Relaxed structures: Fe2CoNi2

Films of Fe2CoNi2 with (10-11) faces were cut to different thicknesses. Each has the bulk's composition, and bare surfaces. Indices refer to the conventional cell of the ordered crystal (R-3m). The in-plane lattice was held at the bulk's, and all atoms relaxed.

Fe2CoNi2 (R-3m), spin-polarized, relaxed in r2SCAN:
{"group": "R-3m", "cell": {"a": 2.509, "c": 30.64}, "sites": [["Co", "3a", 0, 0, 0], ["Fe", "6c", 0, 0, 0.4011], ["Ni", "6c", 0, 0, 0.2]]}

The (10-11) surface of Fe2CoNi2 (R-3m), 4.3 Å film, spin-polarized, relaxed in r2SCAN:
10
Lattice="2.5096 0 0 -1.2548 10.2416 0 0 0 16.8503" pbc="T T F"
Ni 0 4.2 6.997
Fe 1.255 8.213 7.007
Co 0 10.173 7.475
Fe 0 1.952 7.643
Ni 1.255 6.066 7.866
Ni 1.255 3.716 8.985
Fe 0 7.83 9.207
Co 1.255 9.851 9.375
Fe 1.255 1.569 9.843
Ni 0 5.582 9.853

The (10-11) surface of Fe2CoNi2 (R-3m), 4.3 Å film, spin-polarized, relaxed in PBEsol:
10
Lattice="2.4697 0 0 -1.2348 10.1258 0 0 0 16.8503" pbc="T T F"
Ni 0 4.208 6.936
Fe 1.235 8.154 7.129
Co 1.235 0.013 7.48
Fe 0 2.018 7.585
Ni 1.235 5.993 7.902
Ni 1.235 3.678 8.948
Fe 0 7.654 9.266
Co 1.235 9.659 9.37
Fe 1.235 1.517 9.722
Ni 0 5.464 9.915

The (10-11) surface of Fe2CoNi2 (R-3m), 6.4 Å film, spin-polarized, relaxed in r2SCAN:
15
Lattice="2.5096 0 0 -1.2548 10.2416 0 0 0 18.9884" pbc="T T F"
Ni 0 4.338 6.96
Fe 1.255 8.35 6.97
Co 1.255 0.073 7.525
Fe 0 2.092 7.692
Ni 1.255 6.169 7.924
Ni 1.255 3.89 8.959
Fe 0 7.937 9.092
Co 1.255 9.935 9.494
Fe 1.255 1.692 9.896
Ni 0 5.739 10.029
Ni 0 3.46 11.064
Fe 1.255 7.537 11.297
Co 0 9.556 11.464
Fe 0 1.279 12.018
Ni 1.255 5.291 12.028

The (10-11) surface of Fe2CoNi2 (R-3m), 6.4 Å film, spin-polarized, relaxed in PBEsol:
15
Lattice="2.4697 0 0 -1.2348 10.1258 0 0 0 18.9884" pbc="T T F"
Fe 1.235 8.155 6.798
Ni 0 4.162 6.992
Co 0 10.078 7.494
Fe 0 1.977 7.856
Ni 1.235 6.034 7.855
Fe 0 7.845 8.933
Ni 1.235 3.806 9.011
Co 1.235 9.823 9.494
Ni 0 5.715 9.977
Fe 1.235 1.676 10.056
Ni 0 3.486 11.133
Fe 1.235 7.543 11.132
Co 0 9.568 11.495
Ni 1.235 5.358 11.997
Fe 0 1.365 12.19

The (10-11) surface of Fe2CoNi2 (R-3m), 8.6 Å film, spin-polarized, relaxed in r2SCAN:
20
Lattice="2.5096 0 0 -1.2548 10.2416 0 0 0 21.1266" pbc="T T F"
Fe 1.255 8.481 6.93
Ni 0 4.458 6.973
Co 1.255 0.185 7.577
Fe 0 2.202 7.722
Ni 1.255 6.302 7.914
Ni 1.255 4.016 8.961
Fe 0 8.079 9.047
Co 1.255 10.066 9.539
Fe 1.255 1.823 9.947
Ni 0 5.853 10.058
Ni 0 3.623 11.069
Fe 1.255 7.653 11.179
Co 0 9.652 11.588
Fe 0 1.397 12.079
Ni 1.255 5.46 12.166
Ni 1.255 3.174 13.213
Fe 0 7.274 13.405
Co 1.255 9.291 13.549
Fe 1.255 0.995 14.197
Ni 0 5.018 14.153

The (10-11) surface of Fe2CoNi2 (R-3m), 8.6 Å film, spin-polarized, relaxed in PBEsol:
20
Lattice="2.4697 0 0 -1.2348 10.1258 0 0 0 21.1266" pbc="T T F"
Fe 1.235 8.252 6.816
Ni 0 4.247 6.996
Co 1.235 0.042 7.548
Fe 0 2.066 7.862
Ni 1.235 6.114 7.864
Fe 0 7.93 8.918
Ni 1.235 3.892 9.012
Co 1.235 9.906 9.534
Ni 0 5.785 10.012
Fe 1.235 1.753 10.057
Ni 0 3.584 11.115
Fe 1.235 7.616 11.07
Co 0 9.589 11.593
Ni 1.235 5.477 12.115
Fe 0 1.438 12.208
Ni 1.235 3.254 13.262
Fe 0 7.303 13.265
Co 1.235 9.327 13.578
Ni 0 5.122 14.131
Fe 1.235 1.117 14.31
